Computed properties of LaYSb2 (R-3m)

The starting structure is that of LaN (Fm-3m), with N replaced by Sb and half of the La replaced by Y in one ordered arrangement.

PBE: plane-wave DFT (VASP), gave the structure
MACE-MPA-0: machine-learned potential, relaxed for itself

Computing times, on virtual CPUs of a shared server
Method | k-points | One run
PBE (VASP) | 10×10×10 | 3.2 min on 1 CPU
MACE-MPA-0 | n/a | under 1 s on 1 CPU
One run is the wall time to compute the 4-atom cell from scratch, at fixed geometry with those k-points, plus any analysis of its bands, orbitals and charges, which differs between methods.

The density of states is a broadened average over interpolated bands, and can be 20% or more from the value at the Fermi level itself. The Fermi velocity is from interpolated bands, which at times puts it 10 to 20% too low.

The crystal is trigonal (R-3m). Its primitive cell in JSON:
{"lattice_angstrom": [[-4.5135, 0.0, 0.0], [2.2568, -3.9088, 0.0], [2.2568, 1.3029, 7.343]], "species": ["Y", "Sb", "Sb", "La"], "fractional": [[0.0, 0.5, 0.5], [0.5087, 0.7544, 0.2631], [0.4913, 0.2456, 0.7369], [0.0, 0.0, 0.0]]}

Formation energy (eV/atom): PBE gives −1.220, MACE-MPA-0 gives −1.223
Volume per atom (Å³): PBE gives 32.39, MACE-MPA-0 gives 32.54
Bulk modulus (GPa): MACE-MPA-0 gives 54
Density of states at E_F (states/eV per atom): PBE gives 0.15
Mean Fermi velocity (10⁵ m/s): PBE gives 5.7

It has no band gap in PBE, and the states at the Fermi level are mainly Sb p, Y d and La d.

At 0 K, MACE-MPA-0 finds no imaginary vibration in a supercell of 32 atoms.